Relaxed structures: CsCuO

Films of CsCuO with (100) faces were cut to different thicknesses. Each has the bulk's composition, and bare surfaces. The in-plane lattice was held at the bulk's, and all atoms relaxed.

The (100) surface of CsCuO (Cmcm), 5.9 Å film, relaxed in PBEsol (Quantum ESPRESSO):
12
Lattice="10.3711 0 0 0 4.9623 0 0 0 15.9551" pbc="T T F"
Cs 2.972 1.241 6.321
Cs 7.4 3.722 6.321
Cu 0 0 6.997
O 9.041 1.241 6.971
Cu 0 2.481 6.997
O 1.331 3.722 6.971
Cu 5.186 0 8.958
O 3.855 1.241 8.984
Cu 5.186 2.481 8.958
O 6.516 3.722 8.984
Cs 8.157 1.241 9.634
Cs 2.214 3.722 9.634

The (100) surface of CsCuO (Cmcm), 8.9 Å film, relaxed in PBEsol (Quantum ESPRESSO):
18
Lattice="10.3711 0 0 0 4.9623 0 0 0 18.9103" pbc="T T F"
Cs 3.047 1.241 6.534
Cs 7.324 3.722 6.534
Cu 0 0 6.586
O 9.035 1.241 6.594
Cu 0 2.481 6.586
O 1.336 3.722 6.594
Cu 5.186 0 9.455
O 3.854 1.241 9.455
Cs 8.453 1.241 9.455
Cu 5.186 2.481 9.455
Cs 1.918 3.722 9.455
O 6.517 3.722 9.455
Cu 0 0 12.324
O 9.035 1.241 12.316
Cu 0 2.481 12.324
O 1.336 3.722 12.316
Cs 3.047 1.241 12.376
Cs 7.324 3.722 12.376

The (100) surface of CsCuO (Cmcm), 11.8 Å film, relaxed in PBEsol (Quantum ESPRESSO):
24
Lattice="10.3711 0 0 0 4.9623 0 0 0 21.8654" pbc="T T F"
Cs 3.033 1.241 6.461
Cs 7.338 3.722 6.461
Cu 0 0 6.735
O 9.038 1.241 6.736
Cu 0 2.481 6.735
O 1.334 3.722 6.736
Cu 5.186 0 9.258
O 3.856 1.241 9.263
Cu 5.186 2.481 9.258
O 6.515 3.722 9.263
Cs 8.43 1.241 9.563
Cs 1.941 3.722 9.563
Cs 3.244 1.241 12.302
Cs 7.127 3.722 12.302
Cu 0 0 12.608
O 9.042 1.241 12.602
Cu 0 2.481 12.608
O 1.329 3.722 12.602
Cu 5.186 0 15.13
O 3.852 1.241 15.129
Cu 5.186 2.481 15.13
O 6.519 3.722 15.129
Cs 8.219 1.241 15.404
Cs 2.152 3.722 15.404
